Computed properties of HfTiCoSi2 (I-4m2)

HfTiCoSi2 was modelled from ZrTiCoSi2 (I-4m2; itself made from Co2ZrSi2 by substitution) by replacing Zr by Hf.

PBE: plane-wave DFT (VASP), gave the structure
PET-OMat-S: machine-learned potential, relaxed for itself
SCAN: meta-GGA DFT (VASP), at the PBE geometry
LDA: all-electron DFT (FLEUR), at the PBE geometry

Computing times, on virtual CPUs of a shared server
Method | k-points | One run
PBE (VASP) | 10×10×10 | not given
LDA (FLEUR) | 10×10×10 | 14 min on 4 CPUs
SCAN (VASP) | 10×10×10 | not given
PET-OMat-S | n/a | under 1 s on 1 CPU
One run is the wall time to compute the 5-atom cell from scratch, at fixed geometry with those k-points, plus any analysis of its bands, orbitals and charges, which differs between methods.

The density of states is a broadened average over interpolated bands, and can be 20% or more from the value at the Fermi level itself. Bulk HfTiCoSi2 was computed with parallel spins. At its relaxed geometry under PBE, one antiparallel start ends within 15 meV per magnetic atom, so the true order is left open.

Property | Method and value
Formation energy (eV/atom) | PBE gives −0.547, PET-OMat-S gives −0.594
Spin moment per atom (μB) | PBE gives 0.25, SCAN gives 0.34, LDA gives 0.05
Volume per atom (Å³) | PBE gives 15.25, PET-OMat-S gives 15.09
Bulk modulus (GPa) | PET-OMat-S gives 159
Density of states at E_F (states/eV per atom) | PBE gives 0.80, SCAN gives 0.52, LDA gives 1.18

It has no band gap in PBE, and the states at the Fermi level are mainly Ti d and Co d.

At 0 K, PET-OMat-S finds no imaginary vibration in a supercell of 40 atoms.

The crystal is tetragonal (I-4m2). Its primitive cell in POSCAR format:
HfTiCoSi2
1.0
0 -3.7902 0
-3.7902 0 0
1.8951 -1.8951 -5.3064
Si Ti Co Hf
2 1 1 1
Direct
0.3918 0.6082 0.2165
0.6082 0.3918 0.7835
0.25 0.25 0.5
0.75 0.75 0.5
0 0 0